Crystal record: LiV5Cu6O12 (C2)

The starting structure is that of Li5Cu2Ni5O12 (C2), with Ni replaced by V, the Cu on one of its sites replaced by Li, and Li replaced by Cu.

VASP relaxed the atoms and the lattice in PBE+U, with PBE PAW potentials (Li_sv, O, V_pv, Cu), a 520 eV cutoff, Gaussian smearing of 0.05 eV, U = 3.25 eV on V d and 5×5×3 k-points along the computed cell's own vectors. r2SCAN was run once at that geometry, with no U, from the same starting spins. The spins are collinear and spin–orbit coupling is left out, so no moment has an orbital part. An atom's moment is the part within a sphere round it, so the atoms' moments needn't add up to the cell's. In a test, such moments on V to Ni lay typically 0.2 to 0.4 μB from measured ordered moments. In a test, a search of spin orders like the one below ended with antiparallel spins for three in four known antiferromagnets, and with parallel ones for seven in eight ferromagnets.

Computing times, on virtual CPUs of a shared server
Method | k-points | Work | Runs | Total CPU time
PBE+U (VASP) | 5×5×3 | 1 cell of 24 atoms, relaxed | 8 | 18 h
r2SCAN (VASP) | 5×5×3 | 1 cell of 24 atoms, fixed geometry | 1 | 2.7 h
A total includes any relaxation, mostly from another method's geometry, and further runs for band edges, spin states, other properties or references, whose cells and meshes can differ.

In a metal, r2SCAN tends to overstate moments. The PBE+U formation energy is against the pure elements, each relaxed by the same method but with no U on V. It includes the fitted corrections of Wang et al. (2021) that the Materials Project uses: −0.687 eV for each O and −1.700 eV for each V. In a test on known compounds, such values lay typically 0.05 eV per atom from measured enthalpies, and over 0.18 in one case of ten. It doesn't show whether the crystal is stable against other compounds.

The crystal is monoclinic (C2). Its 24-atom cell in fractional coordinates:
a, b, c = 5.292, 5.292, 9.75 Å; α, β, γ = 90.99°, 90.99°, 111.57°
Li 0.2746 0.7254 0.5
O 0.301 0.0725 0.4115
O 0.9275 0.699 0.5885
O 0.2868 0.8435 0.8637
O 0.1565 0.7132 0.1363
O 0.5332 0.665 0.3588
O 0.335 0.4668 0.6412
O 0.7473 0.6249 0.8879
O 0.3751 0.2527 0.1121
O 0.8232 0.2738 0.3602
O 0.7262 0.1768 0.6398
O 0.0677 0.3013 0.9073
O 0.6987 0.9323 0.0927
V 0.0514 0.9486 0
V 0.4901 0.9812 0.2571
V 0.0188 0.5099 0.7429
V 0.3983 0.6017 0
V 0.5995 0.4005 0.5
Cu 0.6877 0.8513 0.7388
Cu 0.8418 0.6528 0.2516
Cu 0.1487 0.3123 0.2612
Cu 0.3472 0.1582 0.7484
Cu 0.948 0.052 0.5
Cu 0.7159 0.2841 0

Spin moments in μB, in the same order of atoms:
PBE+U: 0.00 −0.09 −0.09 −0.03 −0.03 −0.03 −0.03 −0.05 −0.05 −0.09 −0.09 −0.06 −0.06 1.90 1.88 1.88 1.90 1.86 −0.17 −0.13 −0.17 −0.13 −0.38 −0.24
r2SCAN: 0.00 −0.09 −0.09 −0.02 −0.02 −0.04 −0.04 −0.05 −0.05 −0.08 −0.08 −0.08 −0.08 1.86 1.84 1.84 1.94 1.78 −0.18 −0.12 −0.18 −0.12 −0.38 −0.24

Property | Method and value
Net spin moment of the 24-atom cell | PBE+U gives 8.00 μB, r2SCAN gives 8.00 μB
Formation energy | PBE+U gives −1.632 eV/atom
Volume | PBE+U gives 10.58 Å³ per atom

In PBE+U the state given has antiparallel spins that don't cancel, and no gap or one of under 0.1 eV. Its spins started with sizes of 3 μB on V and 1 μB on Cu. The crystal was first relaxed from a start with parallel spins, and two other patterns of signs were then tried at that geometry. The first state is the one given. The nearest other had antiparallel spins that don't cancel, with a net moment of 1.87 μB for this cell, and lay 11 meV per atom of Cu or V above it. An order that wasn't tried may lie lower. The relaxation kept the symmetry of the atoms and their starting spins. Any distortions of under 0.02 Å were then averaged out.